Relaxed structures: Ga2O3

A uniaxial stress strained Ga2O3 along [010]. Positive strain is tensile. The atoms and the rest of the lattice relaxed, so that the only stress is the imposed one.

Ga2O3 (C2/m), relaxed in WC (SIESTA):
{"group": "C2/m", "cell": {"a": 12.278, "b": 3.069, "c": 5.845, "beta": 103.79}, "sites": [["Ga", "4i", 0.0918, 0, 0.2971], ["Ga", "4i", 0.1587, 0.5, 0.8142], ["O", "4i", 0.0044, 0.5, 0.2463], ["O", "4i", 0.1691, 0, 0.6109], ["O", "4i", 0.1725, 0, 0.0599]]}

Ga2O3 (C2/m), -2% uniaxial strain along [010], relaxed in r2SCAN (our DFT code):
{"group": "C2/m", "cell": {"a": 12.384, "b": 2.978, "c": 5.807, "beta": 103.61}, "sites": [["Ga", "4i", 0.0909, 0, 0.2946], ["Ga", "4i", 0.1585, 0.5, 0.8154], ["O", "4i", 0.0027, 0.5, 0.2431], ["O", "4i", 0.1648, 0, 0.6077], ["O", "4i", 0.1735, 0, 0.0639]]}

Ga2O3 (C2/m), -2% uniaxial strain along [010], relaxed in PBEsol (our DFT code):
{"group": "C2/m", "cell": {"a": 12.413, "b": 2.986, "c": 5.808, "beta": 103.52}, "sites": [["Ga", "4i", 0.0908, 0, 0.295], ["Ga", "4i", 0.1586, 0.5, 0.8153], ["O", "4i", 0.0026, 0.5, 0.2433], ["O", "4i", 0.1657, 0, 0.6079], ["O", "4i", 0.1735, 0, 0.0634]]}

Ga2O3 (C2/m), -2% uniaxial strain along [010], relaxed in WC (SIESTA):
{"group": "C2/m", "cell": {"a": 12.416, "b": 3.008, "c": 5.841, "beta": 103.58}, "sites": [["Ga", "4i", 0.0919, 0, 0.2967], ["Ga", "4i", 0.1587, 0.5, 0.8148], ["O", "4i", 0.0031, 0.5, 0.2455], ["O", "4i", 0.1696, 0, 0.609], ["O", "4i", 0.1729, 0, 0.0611]]}

Ga2O3 (C2/m), -1% uniaxial strain along [010], relaxed in r2SCAN (our DFT code):
{"group": "C2/m", "cell": {"a": 12.32, "b": 3.009, "c": 5.807, "beta": 103.7}, "sites": [["Ga", "4i", 0.0907, 0, 0.2947], ["Ga", "4i", 0.1586, 0.5, 0.815], ["O", "4i", 0.0032, 0.5, 0.2434], ["O", "4i", 0.1645, 0, 0.6084], ["O", "4i", 0.1734, 0, 0.0637]]}

Ga2O3 (C2/m), -1% uniaxial strain along [010], relaxed in PBEsol (our DFT code):
{"group": "C2/m", "cell": {"a": 12.347, "b": 3.017, "c": 5.809, "beta": 103.62}, "sites": [["Ga", "4i", 0.0906, 0, 0.2951], ["Ga", "4i", 0.1587, 0.5, 0.8149], ["O", "4i", 0.0032, 0.5, 0.2436], ["O", "4i", 0.1655, 0, 0.6087], ["O", "4i", 0.1734, 0, 0.0631]]}

Ga2O3 (C2/m), -1% uniaxial strain along [010], relaxed in WC (SIESTA):
{"group": "C2/m", "cell": {"a": 12.345, "b": 3.038, "c": 5.843, "beta": 103.69}, "sites": [["Ga", "4i", 0.0919, 0, 0.2969], ["Ga", "4i", 0.1587, 0.5, 0.8144], ["O", "4i", 0.0037, 0.5, 0.246], ["O", "4i", 0.1694, 0, 0.61], ["O", "4i", 0.1727, 0, 0.0604]]}

Ga2O3 (C2/m), +1% uniaxial strain along [010], relaxed in r2SCAN (our DFT code):
{"group": "C2/m", "cell": {"a": 12.191, "b": 3.069, "c": 5.809, "beta": 103.91}, "sites": [["Ga", "4i", 0.0903, 0, 0.2949], ["Ga", "4i", 0.1588, 0.5, 0.8139], ["O", "4i", 0.0042, 0.5, 0.2441], ["O", "4i", 0.1639, 0, 0.6098], ["O", "4i", 0.1732, 0, 0.0634]]}

Ga2O3 (C2/m), +1% uniaxial strain along [010], relaxed in WC (SIESTA):
{"group": "C2/m", "cell": {"a": 12.215, "b": 3.1, "c": 5.845, "beta": 103.89}, "sites": [["Ga", "4i", 0.0917, 0, 0.2972], ["Ga", "4i", 0.1587, 0.5, 0.8139], ["O", "4i", 0.0049, 0.5, 0.2467], ["O", "4i", 0.1688, 0, 0.6117], ["O", "4i", 0.1723, 0, 0.0596]]}

Ga2O3 (C2/m), +2% uniaxial strain along [010], relaxed in r2SCAN (our DFT code):
{"group": "C2/m", "cell": {"a": 12.127, "b": 3.1, "c": 5.811, "beta": 104.01}, "sites": [["Ga", "4i", 0.09, 0, 0.2949], ["Ga", "4i", 0.1589, 0.5, 0.8133], ["O", "4i", 0.0047, 0.5, 0.2444], ["O", "4i", 0.1635, 0, 0.6105], ["O", "4i", 0.1731, 0, 0.0633]]}

Ga2O3 (C2/m), +2% uniaxial strain along [010], relaxed in WC (SIESTA):
{"group": "C2/m", "cell": {"a": 12.153, "b": 3.13, "c": 5.846, "beta": 104.0}, "sites": [["Ga", "4i", 0.0915, 0, 0.2972], ["Ga", "4i", 0.1588, 0.5, 0.8134], ["O", "4i", 0.0055, 0.5, 0.247], ["O", "4i", 0.1684, 0, 0.6124], ["O", "4i", 0.1721, 0, 0.0592]]}

Ga2O3 (C2/m), +2% uniaxial strain along [010], other dimensions held, relaxed in r2SCAN (our DFT code):
{"group": "C2/m", "cell": {"a": 12.256, "b": 3.1, "c": 5.808, "beta": 103.8}, "sites": [["Ga", "4i", 0.089, 0, 0.2939], ["Ga", "4i", 0.1588, 0.5, 0.8136], ["O", "4i", 0.0041, 0.5, 0.2431], ["O", "4i", 0.1619, 0, 0.6097], ["O", "4i", 0.1738, 0, 0.0649]]}

Ga2O3 (C2/m), +2% uniaxial strain along [010], other dimensions held, relaxed in PBEsol (our DFT code):
{"group": "C2/m", "cell": {"a": 12.278, "b": 3.108, "c": 5.81, "beta": 103.72}, "sites": [["Ga", "4i", 0.0889, 0, 0.2944], ["Ga", "4i", 0.1588, 0.5, 0.8137], ["O", "4i", 0.0042, 0.5, 0.2433], ["O", "4i", 0.1628, 0, 0.6101], ["O", "4i", 0.1737, 0, 0.0641]]}

Ga2O3 (C2/m), +2% uniaxial strain along [010], other dimensions held, relaxed in WC (SIESTA):
{"group": "C2/m", "cell": {"a": 12.279, "b": 3.13, "c": 5.844, "beta": 103.79}, "sites": [["Ga", "4i", 0.0902, 0, 0.296], ["Ga", "4i", 0.1588, 0.5, 0.8136], ["O", "4i", 0.0047, 0.5, 0.2452], ["O", "4i", 0.1665, 0, 0.6113], ["O", "4i", 0.1729, 0, 0.0611]]}
